Magnetic moments of KMn4O5F (P-4m2)

The starting structure is that of KNb4O5F (P4/mmm), with Nb replaced by Mn.

VASP relaxed the atoms and the lattice in PBE+U, with PBE PAW potentials (O, F, K_sv, Mn_pv), a 520 eV cutoff, Gaussian smearing of 0.05 eV, U = 3.9 eV on Mn d and 6×6×3 k-points along the computed cell's own vectors. r2SCAN was run once at that geometry, with no U, from the same starting spins. The spins are collinear and spin–orbit coupling is left out, so no moment has an orbital part. An atom's moment is the part within a sphere round it, so the atoms' moments needn't add up to the cell's. In a test, such moments on V to Ni lay typically 0.2 to 0.4 μB from measured ordered moments. In a test, a search of spin orders like the one below ended with antiparallel spins for three in four known antiferromagnets, and with parallel ones for seven in eight ferromagnets.

Computing times, on virtual CPUs of a shared server
Method | k-points | Work | Runs | Total CPU time
PBE+U (VASP) | 6×6×3 | 1 cell of 11 atoms, relaxed | 9 | 2.2 h
r2SCAN (VASP) | 6×6×3 | 1 cell of 11 atoms, fixed geometry | 1 | 20 min
A total includes any relaxation, mostly from another method's geometry, and further runs for band edges, spin states, other properties or references, whose cells and meshes can differ.

The relaxed crystal lies within 0.1 Å of the higher symmetry P4/mmm. In a test of crystals so near a higher symmetry, about one in twenty had stopped over 1 meV per atom short of its minimum. In a metal, r2SCAN tends to overstate moments. The PBE+U formation energy is against the pure elements, each relaxed by the same method but with no U on Mn. It includes the fitted corrections of Wang et al. (2021) that the Materials Project uses: −0.687 eV for each O, −0.462 eV for each F and −1.668 eV for each Mn. In a test on known compounds, such values lay typically 0.05 eV per atom from measured enthalpies, and over 0.18 in one case of ten. It doesn't show whether the crystal is stable against other compounds.

The crystal is tetragonal (P-4m2). Its 11-atom cell in POSCAR format:
KMn4O5F
1.0
4.0587 0 0
0 4.0587 0
0 0 8.5104
O F K Mn
5 1 1 4
Direct
0 0.5 0.2286
0 0.5 0.7783
0.5 0 0.2217
0 0 0
0.5 0 0.7714
0.5 0.5 0.5
0 0 0.5
0.5 0.5 0.2551
0.5 0.5 0.7449
0.5 0 0.9956
0 0.5 0.0044

Spin moments in μB, in the same order of atoms:
PBE+U: 0.00 0.10 −0.10 0.00 0.00 0.00 0.00 4.21 −4.21 3.81 −3.81
r2SCAN: 0.00 0.02 −0.02 0.00 0.00 0.00 0.00 3.98 −3.98 3.48 −3.48

Net spin moment of the 11-atom cell: PBE+U gives 0.00 μB, r2SCAN gives 0.00 μB
Formation energy: PBE+U gives −1.861 eV/atom
Volume: PBE+U gives 12.74 Å³ per atom

In PBE+U the state given has antiparallel spins that cancel, and no gap or one of under 0.1 eV. Its spins started with sizes of 5 μB on Mn. The crystal was first relaxed from a start with parallel spins, and two other patterns of signs were then tried at that geometry. The lower lay 32 meV per atom of Mn below the first state, so it was relaxed in its turn and is the one given. The first had parallel spins, with a net moment of 16.00 μB for this cell. An order that wasn't tried may lie lower. The relaxation kept the symmetry of the atoms and their starting spins. Any distortions of under 0.02 Å were then averaged out. The crystal started in the space group P4/mmm and ended in P-4m2. That change may belong to this one state at 0 K, and need not be seen in a sample.